Relaxed structures: BiI3

In BiI3, every I atom was replaced by Cl or Br. Each began in the structure of BiI3, and the atoms and the lattice relaxed within its symmetry.

BiI3 (P-31m), relaxed in r2SCAN+rVV10 (VASP):
{"group": "P-31m", "cell": {"a": 7.541, "c": 7.016}, "sites": [["Bi", "2c", "1/3", "2/3", 0], ["I", "6k", 0, 0.3341, 0.7433]]}

BiI3 (P-31m), relaxed in PBE+D3 (CP2K):
{"group": "P-31m", "cell": {"a": 7.656, "c": 7.131}, "sites": [["Bi", "2c", "1/3", "2/3", 0], ["I", "6k", 0, 0.3356, 0.7449]]}

BiCl3 (P-31m), relaxed in PBE+D3(BJ) (Quantum ESPRESSO):
{"group": "P-31m", "cell": {"a": 6.927, "c": 6.014}, "sites": [["Bi", "2c", "1/3", "2/3", 0], ["Cl", "6k", 0, 0.344, 0.7451]]}

BiCl3 (P-31m), relaxed in PBE+D3 (CP2K):
{"group": "P-31m", "cell": {"a": 7.014, "c": 6.007}, "sites": [["Bi", "2c", "1/3", "2/3", 0], ["Cl", "6k", 0, 0.3464, 0.7445]]}

BiBr3 (P-31m), relaxed in PBE+D3(BJ) (Quantum ESPRESSO):
{"group": "P-31m", "cell": {"a": 7.135, "c": 6.415}, "sites": [["Bi", "2c", "1/3", "2/3", 0], ["Br", "6k", 0, 0.3365, 0.7418]]}

BiBr3 (P-31m), relaxed in r2SCAN+rVV10 (VASP):
{"group": "P-31m", "cell": {"a": 7.099, "c": 6.407}, "sites": [["Bi", "2c", "1/3", "2/3", 0], ["Br", "6k", 0, 0.3368, 0.7426]]}

BiBr3 (P-31m), relaxed in PBE+D3 (CP2K):
{"group": "P-31m", "cell": {"a": 7.183, "c": 6.371}, "sites": [["Bi", "2c", "1/3", "2/3", 0], ["Br", "6k", 0, 0.3351, 0.7398]]}
